Crystal record: Mn3W (Fm-3m)

Mn3W was derived from Fe (Im-3m) by replacing Fe by W, then replacing 75% of the W by Mn in an ordered pattern.

PBEsol: plane-wave DFT (VASP), gave the structure
SevenNet-0: machine-learned potential, relaxed for itself

Computing times, on virtual CPUs of a shared server
Method | k-points | One run
PBEsol (VASP) | 11×11×11 | 2.4 min on 1 CPU
SevenNet-0 | n/a | under 1 s on 1 CPU
One run is the wall time to compute the 4-atom cell from scratch, at fixed geometry with those k-points, plus any analysis of its bands, orbitals and charges, which differs between methods.

The density of states is a broadened average over interpolated bands, and can be 20% or more from the value at the Fermi level itself. In a related crystal, the spin moment per atom still moved on a denser k-mesh. The formation energy's elemental references include antiferromagnetic fcc Mn. Bulk Mn3W was computed with parallel spins. At its relaxed geometry under PBEsol, one antiparallel start ends about 55 meV per magnetic atom higher, and no other order was tried.

The crystal is cubic (Fm-3m). Its primitive cell in JSON:
{"lattice_angstrom": [[0.0, 0.0, 4.0856], [-2.0428, 2.889, -2.0428], [-4.0856, 0.0, 0.0]], "species": ["Mn", "Mn", "Mn", "W"], "fractional": [[0.0, 0.0, 0.0], [0.5, 0.0, 0.5], [0.75, 0.5, 0.75], [0.25, 0.5, 0.25]]}

Property | PBEsol | SevenNet-0
Formation energy (eV/atom) | 0.059 | −0.054
Spin moment per atom (μB) | 0.74 | n/a
Volume per atom (Å³) | 12.06 | 12.44
Bulk modulus (GPa) | n/a | 230
Density of states within 0.4 eV of E_F (states/eV per atom) | 1.22 | n/a

It has no band gap in PBEsol, and the states at the Fermi level are mainly Mn d.

At 0 K, SevenNet-0 finds it unstable, with imaginary vibration in a supercell of 32 atoms (down to 44i cm⁻¹). In PBEsol it is unstable against its elements.